Crystal record: W3Ag2 (Fmmm)

The starting structure is that of W (Im-3m), with 2/5 of the W replaced by Ag in one ordered arrangement.

Method
PBEsol: plane-wave DFT (VASP), gave the structure
MACE-MPA-0: machine-learned potential, relaxed for itself

Computing times, on virtual CPUs of a shared server
Method | k-points | One run
PBEsol (VASP) | 15×15×15 | 4.8 min on 2 CPUs
MACE-MPA-0 | n/a | under 1 s on 1 CPU
One run is the wall time to compute the 5-atom cell from scratch, at fixed geometry with those k-points, plus any analysis of its bands, orbitals and charges, which differs between methods.

The density of states is a broadened average over interpolated bands, and can be 20% or more from the value at the Fermi level itself.

Properties
Method | Formation energy (eV/atom) | Volume per atom (Å³) | Density of states at E_F (states/eV per atom)
PBEsol | 0.271 | 16.05 | 0.55
MACE-MPA-0 | 0.289 | 16.76 | n/a

It has no band gap in PBEsol, and the states at the Fermi level are mainly W d.

Stability
At 0 K, MACE-MPA-0 finds a vibration that is very soft or unstable. In PBEsol it is unstable against its elements.

Structure
The crystal is orthorhombic (Fmmm). Its primitive cell in extended XYZ format, in Å:
5
Lattice="1.5815 2.2215 0 -1.5815 2.2215 0 1.5815 0 11.4244" pbc="T T T"
Ag 0 2.222 4.546
Ag 1.581 2.222 6.878
W 0 2.222 9.228
W 0 2.222 0
W 1.581 2.222 2.196